Relaxed structures: K2TeO4

In K2TeO4, every Te atom was replaced by S or Se. Each began in the structure of K2TeO4, and the atoms and the lattice relaxed within its symmetry.

K2TeO4 (I4/mmm), relaxed in HSE06 (our DFT code):
{"group": "I4/mmm", "cell": {"a": 3.949, "c": 13.413}, "sites": [["K", "4e", 0, 0, 0.3423], ["O", "4c", 0, 0.5, 0], ["O", "4e", 0, 0, 0.1377], ["Te", "2a", 0, 0, 0]]}

K2TeO4 (I4/mmm), relaxed in TM (VASP):
{"group": "I4/mmm", "cell": {"a": 3.974, "c": 13.213}, "sites": [["K", "4e", 0, 0, 0.3437], ["O", "4c", 0, 0.5, 0], ["O", "4e", 0, 0, 0.1414], ["Te", "2a", 0, 0, 0]]}

K2SO4 (I4/mmm), unstable to distortion according to a learned potential, relaxed in HSE06 (our DFT code):
{"group": "I4/mmm", "cell": {"a": 3.72, "c": 12.676}, "sites": [["K", "4e", 0, 0, 0.3517], ["O", "4c", 0, 0.5, 0], ["O", "4e", 0, 0, 0.1201], ["S", "2a", 0, 0, 0]]}

K2SO4 (I4/mmm), unstable to distortion according to a learned potential, relaxed in PBEsol (our DFT code):
{"group": "I4/mmm", "cell": {"a": 3.765, "c": 12.428}, "sites": [["K", "4e", 0, 0, 0.3526], ["O", "4c", 0, 0.5, 0], ["O", "4e", 0, 0, 0.1238], ["S", "2a", 0, 0, 0]]}

K2SO4 (I4/mmm), unstable to distortion according to a learned potential, relaxed in r2SCAN (our DFT code):
{"group": "I4/mmm", "cell": {"a": 3.775, "c": 12.406}, "sites": [["K", "4e", 0, 0, 0.351], ["O", "4c", 0, 0.5, 0], ["O", "4e", 0, 0, 0.1233], ["S", "2a", 0, 0, 0]]}

K2SO4 (I4/mmm), unstable to distortion according to a learned potential, relaxed in TM (VASP):
{"group": "I4/mmm", "cell": {"a": 3.782, "c": 12.325}, "sites": [["K", "4e", 0, 0, 0.3503], ["O", "4c", 0, 0.5, 0], ["O", "4e", 0, 0, 0.1253], ["S", "2a", 0, 0, 0]]}

K2SeO4 (I4/mmm), unstable to distortion according to a learned potential, relaxed in PBEsol (our DFT code):
{"group": "I4/mmm", "cell": {"a": 3.855, "c": 12.806}, "sites": [["K", "4e", 0, 0, 0.3497], ["O", "4c", 0, 0.5, 0], ["O", "4e", 0, 0, 0.1339], ["Se", "2a", 0, 0, 0]]}

K2SeO4 (I4/mmm), unstable to distortion according to a learned potential, relaxed in r2SCAN (our DFT code):
{"group": "I4/mmm", "cell": {"a": 3.845, "c": 12.83}, "sites": [["K", "4e", 0, 0, 0.3481], ["O", "4c", 0, 0.5, 0], ["O", "4e", 0, 0, 0.1329], ["Se", "2a", 0, 0, 0]]}

K2SeO4 (I4/mmm), unstable to distortion according to a learned potential, relaxed in TM (VASP):
{"group": "I4/mmm", "cell": {"a": 3.862, "c": 12.769}, "sites": [["K", "4e", 0, 0, 0.3485], ["O", "4c", 0, 0.5, 0], ["O", "4e", 0, 0, 0.1352], ["Se", "2a", 0, 0, 0]]}

K2SeO4 (I4/mmm), held on the lattice of K2TeO4, relaxed in HSE06 (our DFT code):
{"group": "I4/mmm", "cell": {"a": 3.949, "c": 13.418}, "sites": [["K", "4e", 0, 0, 0.3578], ["O", "4c", 0, 0.5, 0], ["O", "4e", 0, 0, 0.1257], ["Se", "2a", 0, 0, 0]]}

K2SeO4 (I4/mmm), held on the lattice of K2TeO4, relaxed in PBEsol (our DFT code):
{"group": "I4/mmm", "cell": {"a": 3.98, "c": 13.217}, "sites": [["K", "4e", 0, 0, 0.3581], ["O", "4c", 0, 0.5, 0], ["O", "4e", 0, 0, 0.1295], ["Se", "2a", 0, 0, 0]]}

K2SeO4 (I4/mmm), held on the lattice of K2TeO4, relaxed in r2SCAN (our DFT code):
{"group": "I4/mmm", "cell": {"a": 3.959, "c": 13.293}, "sites": [["K", "4e", 0, 0, 0.3565], ["O", "4c", 0, 0.5, 0], ["O", "4e", 0, 0, 0.128], ["Se", "2a", 0, 0, 0]]}

K2SeO4 (I4/mmm), held on the lattice of K2TeO4, relaxed in TM (VASP):
{"group": "I4/mmm", "cell": {"a": 3.974, "c": 13.214}, "sites": [["K", "4e", 0, 0, 0.3559], ["O", "4c", 0, 0.5, 0], ["O", "4e", 0, 0, 0.1306], ["Se", "2a", 0, 0, 0]]}
